Computed properties of CsCrSO6 (P312)

CsCrSO6 was built from CsMoTeO6 (P312) by replacing Te by S, then replacing Mo by Cr.

Method
Structure relaxed by r2SCAN in the program VASP. Also run on that structure: G0W0@r2SCAN (VASP). Relaxed separately: PBEsol (VASP).

Computing times, on virtual CPUs of a shared Intel Xeon server
Method | k-points | One run
r2SCAN (VASP) | 7×7×5 | not given
PBEsol (VASP) | 7×7×5 | not given
LAK (VASP) | 7×7×5 | not given
mBEEF (VASP) | 7×7×5 | not given
HSE06 (VASP) | 8×8×6 | not given
G0W0@r2SCAN (VASP) | 4×4×3 | not given
evGW0@r2SCAN (VASP) | 3×3×2 | not given
PBEsol+DMFT (w2dynamics) | 8×8×6 | 13 min on 8 CPUs
One run is the wall time to compute the 9-atom cell from scratch, at fixed geometry with those k-points, plus any analysis of its bands, orbitals and charges, which differs between methods. HSE06 (VASP) takes its exact exchange from every second k-point along each axis. DMFT's k-points and times are for primitive cells, which can have fewer atoms, and one run covers its bands and all the iterations of its loop.

The G0W0@r2SCAN k-mesh misses a band edge, which was reached by a step of 0.25 eV along the r2SCAN bands. The formation energy's elemental references include the S8 molecule. The spins were started parallel, and another order may lie lower.

Structure
The crystal is trigonal (P312). Its primitive cell in POSCAR format:
CsCrSO6
1.0
4.7407 0 0
-2.3704 4.1056 0
0 0 6.7325
O Cr S Cs
6 1 1 1
Direct
0.4061 0.03 0.6457
0.97 0.3761 0.6457
0.6239 0.5939 0.6457
0.97 0.5939 0.3543
0.6239 0.03 0.3543
0.4061 0.3761 0.3543
0.3333 0.6667 0.5
0.6667 0.3333 0.5
0 0 0

Stability
At 0 K, the machine-learned potential PET-OMat-S finds no imaginary vibration in a supercell of 72 atoms.

Properties
Property | r2SCAN | G0W0@r2SCAN | PBEsol
Band gap (eV) | 0.44 | 1.69 | 0.22
Formation energy (eV/atom) | −1.487 | n/a | −1.514
Spin moment per atom (μB) | 0.11 | n/a | 0.11
Volume per atom (Å³) | 14.56 | n/a | 14.35
Harmonic-mean electron mass (m_e) | 2.072 | n/a | n/a

In r2SCAN the valence edge is mainly O p and Cr d; the conduction edge is mainly Cr d. The self-consistent evGW0@r2SCAN in the program VASP gives a band gap of 2.17 eV. PBEsol+SOC in the program VASP has no result, as it failed a test of convergence. Dynamical mean-field theory (PBEsol+DMFT in w2dynamics; U = 5.7 eV and J = 0.7 eV on Cr d; a static U of 8 eV on O p and 3 eV on S p) describes the paramagnet at 600 K. Such results depend on U and J, and some true Mott insulators stay metals. The paramagnet is a metal whose quasiparticles are damped, so its mass enhancement is rough. It has a mass enhancement of 3.5 and unscreened d moments of up to 1.1 μB.